Relaxed structures: Mo3WS8

In Mo3WS8, every W atom was replaced by V or Re. Each began in the structure of Mo3WS8, and the atoms and the lattice relaxed within its symmetry.

Mo3WS8 (Imm2), relaxed in optB88-vdW (CP2K):
{"group": "Imm2", "cell": {"a": 3.205, "b": 24.961, "c": 5.551}, "sites": [["Mo", "2b", 0, 0.5, 0.6678], ["Mo", "4d", 0, 0.25, 0.3334], ["S", "4d", 0, 0.0633, 0.3348], ["S", "4d", 0, 0.1868, 0.6668], ["S", "4d", 0, 0.3133, 0.6667], ["S", "4d", 0, 0.437, 0.3318], ["W", "2a", 0, 0, 0.6653]]}

VMo3S8 (Imm2), relaxed in optB88-vdW (CP2K):
{"group": "Imm2", "cell": {"a": 3.206, "b": 24.537, "c": 5.559}, "sites": [["Mo", "2b", 0, 0.5, 0.3348], ["Mo", "4d", 0, 0.2499, 0.6661], ["S", "4d", 0, 0.0626, 0.6607], ["S", "4d", 0, 0.1858, 0.3325], ["S", "4d", 0, 0.3143, 0.3331], ["S", "4d", 0, 0.4385, 0.6743], ["V", "2a", 0, 0, 0.3319]]}

ReMo3S8 (Imm2), relaxed in optB88-vdW (CP2K):
{"group": "Imm2", "cell": {"a": 3.2, "b": 24.853, "c": 5.562}, "sites": [["Mo", "2b", 0, 0.5, 0.6845], ["Mo", "4d", 0, 0.2499, 0.3337], ["Re", "2a", 0, 0, 0.6483], ["S", "4d", 0, 0.0654, 0.3341], ["S", "4d", 0, 0.1864, 0.6672], ["S", "4d", 0, 0.3136, 0.6665], ["S", "4d", 0, 0.4392, 0.3321]]}
